Crystal record: Mg3Y2LuN3O3 (C2/m)

This crystal was built from MgScNO (P4/mmm) by replacing 33.3% of the Sc by Lu in an ordered pattern, then replacing Sc by Y.

The DFT code relaxed the cell in r2SCAN, with the DFT code's soft PAW datasets, plane waves to 500 eV, Gaussian smearing of 0.1 eV. A copy was also relaxed with the hybrid HSE06 and PBEsol.

Computing times, on virtual CPUs of a shared AMD EPYC server
Method | k-points | One run
r2SCAN | 8×8×6 | 2.6 min on 1 CPU
PBEsol | 8×8×6 | 95 s on 1 CPU
r2SCAN+D3(BJ) | 8×8×6 | 2.2 min on 2 CPUs
HSE06 | 8×8×6 | 89 s on 8 CPUs
HISS | 8×8×6 | 84 s on 8 CPUs
One run is the wall time to compute the 12-atom cell from scratch, at fixed geometry with those k-points, plus any analysis of its bands, orbitals and charges, which differs between methods.

data_Mg3Y2LuN3O3
_symmetry_space_group_name_H-M 'C2/m'
_symmetry_Int_Tables_number 12
_cell_length_a 10.152
_cell_length_b 4.7
_cell_length_c 6.506
_cell_angle_alpha 90
_cell_angle_beta 106.2
_cell_angle_gamma 90
loop_
_atom_site_label
_atom_site_fract_x
_atom_site_fract_y
_atom_site_fract_z
N1 0.3351 0 0.171
N2 0 0 0.5
O1 0.6647 0 0.335
O2 0 0 0
Mg1 0.1668 0 0.335
Mg2 0 0.5 0
Lu1 0 0.5 0.5
Y1 0.1666 0 0.832

Property | Method and value
Band gap (eV) | r2SCAN gives 1.46, HSE06 gives 2.16, PBEsol gives 0.91
Formation energy (eV/atom) | r2SCAN gives −2.329, HSE06 gives −2.175, PBEsol gives −2.178
Volume per atom (Å³) | r2SCAN gives 12.42, HSE06 gives 12.38, PBEsol gives 12.27
Bulk modulus (GPa) | r2SCAN gives 162, PBEsol gives 160
Harmonic-mean electron mass (m_e) | r2SCAN gives 0.284, HSE06 gives 0.298, PBEsol gives 0.222
Harmonic-mean hole mass (m_e) | HSE06 gives 0.35

In r2SCAN the gap is direct; the valence edge is mainly N p; the conduction edge is mainly Y d and Lu d. The hybrid HISS in a DFT program disagrees on the band gap, giving 2.76 eV.

At 0 K, the machine-learned potential SevenNet-0 finds it unstable, with imaginary vibration at the zone centre (down to 137i cm⁻¹).